Relaxed structures: C6H4N2O4

In C6H4N2O4, every O atom was replaced by S, Se or Te. Each began in the structure of C6H4N2O4, and the atoms and the lattice relaxed within its symmetry.

C6H4N2O4 (P21/c), relaxed in rVV10 (VASP):
{"group": "P2_1/c", "cell": {"a": 5.462, "b": 5.426, "c": 11.85, "beta": 114.48}, "sites": [["C", "4e", 0.2462, 0.6138, 0.9649], ["C", "4e", 0.2734, 0.0827, 0.3953], ["C", "4e", 0.4733, 0.6918, 0.0682], ["H", "4e", 0.0546, 0.7074, 0.9387], ["H", "4e", 0.1034, 0.148, 0.314], ["N", "4e", 0.4442, 0.6021, 0.6425], ["O", "4e", 0.2126, 0.5367, 0.625], ["O", "4e", 0.3468, 0.0029, 0.7807]]}

C6H4N2O4 (P21/c), relaxed in r2SCAN+D3(BJ) (VASP):
{"group": "P2_1/c", "cell": {"a": 5.548, "b": 5.368, "c": 11.87, "beta": 115.55}, "sites": [["C", "4e", 0.2485, 0.6114, 0.9653], ["C", "4e", 0.274, 0.0843, 0.3952], ["C", "4e", 0.4751, 0.6906, 0.0686], ["H", "4e", 0.0587, 0.7032, 0.9399], ["H", "4e", 0.1046, 0.1516, 0.3138], ["N", "4e", 0.4481, 0.6047, 0.6435], ["O", "4e", 0.221, 0.5373, 0.6239], ["O", "4e", 0.3457, 0.0093, 0.7773]]}

C6H4N2O4 (P21/c), relaxed in LDA (CP2K):
{"group": "P2_1/c", "cell": {"a": 5.334, "b": 5.291, "c": 11.797, "beta": 114.63}, "sites": [["C", "4e", 0.2431, 0.6175, 0.9645], ["C", "4e", 0.2716, 0.0778, 0.3932], ["C", "4e", 0.472, 0.6904, 0.0699], ["H", "4e", 0.047, 0.7168, 0.9381], ["H", "4e", 0.0985, 0.1411, 0.309], ["N", "4e", 0.4418, 0.606, 0.645], ["O", "4e", 0.2064, 0.5399, 0.6262], ["O", "4e", 0.3473, 0.0093, 0.7763]]}

C6H4N2S4 (P21/c), relaxed in rVV10 (VASP) (doubtful):
{"group": "P2_1/c", "cell": {"a": 5.648, "b": 6.61, "c": 11.768, "beta": 109.99}, "sites": [["C", "4e", 0.2624, 0.5941, 0.9567], ["C", "4e", 0.3079, 0.0793, 0.4009], ["C", "4e", 0.4557, 0.6757, 0.0565], ["H", "4e", 0.0791, 0.6676, 0.9218], ["H", "4e", 0.1632, 0.1392, 0.3216], ["N", "4e", 0.4164, 0.6409, 0.6122], ["S", "4e", 0.1252, 0.5735, 0.6063], ["S", "4e", 0.3355, 0.5042, 0.3098]]}
